Relaxed structures: W3MoS6Se2

In W3MoS6Se2, every Mo atom was replaced by V or Ta. Each began in the structure of W3MoS6Se2, and the atoms and the lattice relaxed within its symmetry.

W3MoS6Se2 (P3m1), relaxed in rVV10:
{"group": "P3m1", "cell": {"a": 3.247, "c": 25.303}, "sites": [["Mo", "1a", 0, 0, 0.3804], ["S", "1a", 0, 0, 0.0629], ["S", "1a", 0, 0, 0.1874], ["S", "1a", 0, 0, 0.5626], ["S", "1a", 0, 0, 0.6869], ["S", "1c", "2/3", "1/3", 0.4418], ["S", "1c", "2/3", "1/3", 0.8079], ["Se", "1c", "2/3", "1/3", 0.3118], ["Se", "1c", "2/3", "1/3", 0.9386], ["W", "1a", 0, 0, 0.8697], ["W", "1c", "2/3", "1/3", 0.1252], ["W", "1c", "2/3", "1/3", 0.6248]]}

W3VS6Se2 (P3m1), spin-polarized, relaxed in rVV10:
{"group": "P3m1", "cell": {"a": 3.247, "c": 25.12}, "sites": [["S", "1a", 0, 0, 0.0637], ["S", "1a", 0, 0, 0.189], ["S", "1a", 0, 0, 0.5604], ["S", "1a", 0, 0, 0.6856], ["S", "1c", "2/3", "1/3", 0.4396], ["S", "1c", "2/3", "1/3", 0.8069], ["Se", "1c", "2/3", "1/3", 0.3155], ["Se", "1c", "2/3", "1/3", 0.9385], ["V", "1a", 0, 0, 0.3825], ["W", "1a", 0, 0, 0.869], ["W", "1c", "2/3", "1/3", 0.1263], ["W", "1c", "2/3", "1/3", 0.623]]}
